Relaxed structures: MgCdSn2Se4

The amount of Cl in MgCdSn2Se4 was varied, by putting it in place of one Se atom (next to 1 Cd, 1 Mg and 4 Sn) in cells of 32, 16 and 8 atoms. In each cell the atoms and the lattice relaxed.

Cl substituting for Se (next to 1 Cd, 1 Mg and 4 Sn) in MgCdSn2Se4 (Cmmm), 6.25% Cl, relaxed in PBE (VASP):
{"group": "Imm2", "cell": {"a": 8.292, "b": 16.629, "c": 11.863}, "sites": [["Cd", "2a", 0, 0, 0.4], ["Cd", "2b", 0, 0.5, 0.3795], ["Cd", "4d", 0, 0.2488, 0.3694], ["Cl", "2a", 0, 0, 0.0826], ["Mg", "2a", 0, 0, 0.8717], ["Mg", "2b", 0, 0.5, 0.8749], ["Mg", "4d", 0, 0.249, 0.8764], ["Se", "2a", 0, 0, 0.6403], ["Se", "2b", 0, 0.5, 0.1159], ["Se", "2b", 0, 0.5, 0.6335], ["Se", "4d", 0, 0.2503, 0.1149], ["Se", "4d", 0, 0.2526, 0.6368], ["Se", "8e", 0.2453, 0.1263, 0.8747], ["Se", "8e", 0.247, 0.377, 0.8752], ["Sn", "8e", 0.2432, 0.372, 0.6255], ["Sn", "8e", 0.2465, 0.3753, 0.1263]]}

Cl substituting for Se (next to 1 Cd, 1 Mg and 4 Sn) in MgCdSn2Se4 (Cmmm), 12.5% Cl, relaxed in PBE (VASP):
16
Lattice="4.1534 -5.9578 4.1555 -4.1534 5.9578 4.1555 -4.1534 -5.9578 4.1555" pbc="T T T"
Sn 0.031 -3.023 3.142
Mg -2.077 -5.972 5.194
Mg 2.077 -5.945 5.194
Se -2.077 -3.074 5.194
Se 2.077 -3.129 5.194
Cd -2.077 -0.056 5.194
Se -4.146 -5.928 7.209
Se -0.008 -5.928 7.209
Sn -4.184 -3.023 7.246
Sn 0.031 -3.023 7.246
Sn -0.031 -8.98 7.298
Se -4.161 0.03 7.335
Cd -2.077 -6.14 9.35
Se -6.23 -2.866 9.35
Cl -2.077 -2.551 9.35
Se -4.146 -5.928 11.49

Cl substituting for Se (next to 1 Cd, 1 Mg and 4 Sn) in MgCdSn2Se4 (Cmmm), 25% Cl, relaxed in PBE (VASP):
8
Lattice="4.1376 0 0 0 6.077 4.2079 0 -6.077 4.2079" pbc="T T T"
Mg 2.069 0.004 1.052
Se 0 0.076 3.004
Sn 0 2.871 3.082
Sn 0 -3.206 3.23
Se 2.069 -3.146 5.26
Cd 2.069 -0.16 5.26
Cl 2.069 3.486 5.26
Se 0 0.076 7.516
